Computed properties of CaGeH4 (P-6m2)

This crystal was built from SrPbH4 (P-6m2; itself made from SrH2 by substitution) by replacing Sr by Ca, then replacing Pb by Ge.

LDA: plane-wave DFT (GPAW), gave the structure
PET-MAD-S 1.6: machine-learned potential, relaxed for itself

Computing times, on virtual CPUs of a shared server
Method | k-points | One run
LDA (GPAW) | 12×12×8 | 56 s on 2 CPUs
PET-MAD-S 1.6 | n/a | under 1 s on 1 CPU
One run is the wall time to compute the 6-atom cell from scratch, at fixed geometry with those k-points, plus any analysis of its bands, orbitals and charges, which differs between methods.

A machine-learned potential finds that this structure, once disturbed, distorts and gains at least 214 meV per atom. The density of states is a broadened average over interpolated bands, and can be 20% or more from the value at the Fermi level itself.

The crystal is hexagonal, P-6m2 (No. 187), with a = 3.621 Å, c = 4.725 Å. Its sites are H 1e (2/3, 1/3, 0), 1d (1/3, 2/3, 1/2), 2g (0, 0, 0.244); Ca 1f (2/3, 1/3, 1/2); Ge 1c (1/3, 2/3, 0).

At 0 K, PET-MAD-S 1.6 finds it unstable, with imaginary vibration at the zone centre (down to 662i cm⁻¹).

Method | Formation energy (eV/atom) | Volume per atom (Å³) | Density of states at E_F (states/eV per atom)
LDA | −0.094 | 8.94 | 0.10
PET-MAD-S 1.6 | 0.167 | 9.95 | n/a

It has no band gap in LDA, and the states at the Fermi level are mainly Ge p and H s.